Ir4Cu (I4/m)

The starting structure is a calculated one from the Alexandria database (agm003193506).

The geometry is from r2SCAN (500 eV cutoff) under symmetry constraints. Values from the hybrid HSE06, PBEsol and the machine-learned potential PET-OMat-S follow a separate relaxation.

Computing times, on virtual CPUs of a shared AMD EPYC server
Method | k-points | One run
r2SCAN | 11×11×11 | 68 s on 1 CPU
PBEsol | 11×11×11 | 52 s on 1 CPU
r2SCAN+D3(BJ) | 11×11×11 | 45 s on 1 CPU
HSE06 | 9×9×9 | 39 s on 6 CPUs
PET-OMat-S | n/a | under 1 s on 1 CPU
One run is the wall time to compute the 5-atom cell from scratch, at fixed geometry with those k-points, plus any analysis of its bands, orbitals and charges, which differs between methods.

HSE06 tends to make a metal's bands too wide and its moments too large, so a GGA is often nearer to measurement. The density of states is a broadened average over interpolated bands, and can be 20% or more from the value at the Fermi level itself.

The crystal is tetragonal (I4/m). Its primitive cell in fractional coordinates:
a, b, c = 4.656, 4.656, 4.656 Å; α, β, γ = 99.64°, 99.64°, 131.69°
Cu 0 0 0
Ir 0.1983 0.3966 0.5949
Ir 0.8017 0.6034 0.4051
Ir 0.6034 0.1983 0.8017
Ir 0.3966 0.8017 0.1983

At 0 K, r2SCAN finds no imaginary vibration at the zone centre. In r2SCAN it is unstable against its elements.

Property | Method and value
Formation energy (eV/atom) | r2SCAN gives 0.058, HSE06 gives 0.075, PBEsol gives 0.074, PET-OMat-S gives 0.057
Volume per atom (Å³) | r2SCAN gives 13.76, HSE06 gives 13.60, PBEsol gives 13.60, PET-OMat-S gives 14.05
Bulk modulus (GPa) | HSE06 gives 339, PBEsol gives 338, PET-OMat-S gives 284
Density of states within 0.4 eV of E_F (states/eV per atom) | r2SCAN gives 0.88, HSE06 gives 0.64, PBEsol gives 0.92
Shear modulus (GPa) | HSE06 gives 186, PBEsol gives 176, PET-OMat-S gives 136
Debye temperature from elasticity (K) | HSE06 gives 420, PBEsol gives 409, PET-OMat-S gives 363

It has no band gap in r2SCAN, and the states at the Fermi level are mainly Ir d. It has none in HSE06 either.